Relaxed structures: SmSbTe

Shear strain was applied to SmSbTe between [110] and [001]. The strain is the decrease of the right angle between them, in hundredths of a radian. Indices refer to the conventional cell of the ordered crystal (P4/nmm). Only the atoms relaxed in the strained cells.

SmSbTe (P4/nmm), spin-polarized, relaxed in PBEsol (VASP):
{"group": "P4/nmm", "origin": 2, "cell": {"a": 4.319, "c": 9.108}, "sites": [["Sb", "2a", 0.25, 0.75, 0], ["Sm", "2c", 0.25, 0.25, 0.7168], ["Te", "2c", 0.25, 0.25, 0.361]]}

SmSbTe (P4/nmm), +0.75% shear strain between [110] and [001], spin-polarized, relaxed in PBEsol (VASP):
{"group": "C2/m", "cell": {"a": 6.108, "b": 6.108, "c": 9.108, "beta": 90.43}, "sites": [["Sb", "4g", 0, 0.2509, 0], ["Sm", "4i", 0.2491, 0.5, 0.7168], ["Te", "4i", 0.2484, 0, 0.639]]}

SmSbTe (P4/nmm), +1.5% shear strain between [110] and [001], spin-polarized, relaxed in PBEsol (VASP):
{"group": "C2/m", "cell": {"a": 6.108, "b": 6.108, "c": 9.108, "beta": 90.86}, "sites": [["Sb", "4g", 0, 0.2519, 0], ["Sm", "4i", 0.2482, 0.5, 0.7168], ["Te", "4i", 0.247, 0, 0.639]]}

SmSbTe (P4/nmm), +2.25% shear strain between [110] and [001], spin-polarized, relaxed in PBEsol (VASP):
{"group": "C2/m", "cell": {"a": 6.108, "b": 6.108, "c": 9.108, "beta": 91.29}, "sites": [["Sb", "4g", 0, 0.2528, 0], ["Sm", "4i", 0.2473, 0.5, 0.7168], ["Te", "4i", 0.2455, 0, 0.639]]}
